Relaxed structures: Au

The outermost plane of Au on both faces of a (111) film of Au was replaced by Fe, Cu or Pt. The film has 5 atoms in its cell. They relaxed, at the in-plane lattice that an earlier step gave it.

A (111) film of Au, about 12 Å thick, relaxed in LDA (VASP):
5
Lattice="2.8665 0 0 -1.4332 2.4825 0 0 0 22.342" pbc="T T F"
Au 1.433 0.827 6.492
Au 0 1.655 8.845
Au 0 0 11.171
Au 1.433 0.827 13.497
Au 0 1.655 15.85

A (111) film of Au, about 12 Å thick, with Fe for the outermost Au, spin-polarized, relaxed in LDA (VASP):
5
Lattice="2.8665 0 0 -1.4332 2.4825 0 0 0 22.3597" pbc="T T F"
Fe 1.433 0.827 6.791
Au 0 1.655 8.816
Au 0 0 11.18
Au 1.433 0.827 13.544
Fe 0 1.655 15.569

A (111) film of Au, about 12 Å thick, with Cu for the outermost Au, relaxed in LDA (VASP):
5
Lattice="2.8665 0 0 -1.4332 2.4825 0 0 0 22.3597" pbc="T T F"
Cu 1.433 0.827 6.858
Au 0 1.655 8.834
Au 0 0 11.18
Au 1.433 0.827 13.525
Cu 0 1.655 15.502

A (111) film of Au, about 12 Å thick, with Pt for the outermost Au, relaxed in LDA (VASP):
5
Lattice="2.8665 0 0 -1.4332 2.4825 0 0 0 22.3597" pbc="T T F"
Pt 1.433 0.827 6.611
Au 0 1.655 8.869
Au 0 0 11.18
Au 1.433 0.827 13.491
Pt 0 1.655 15.748
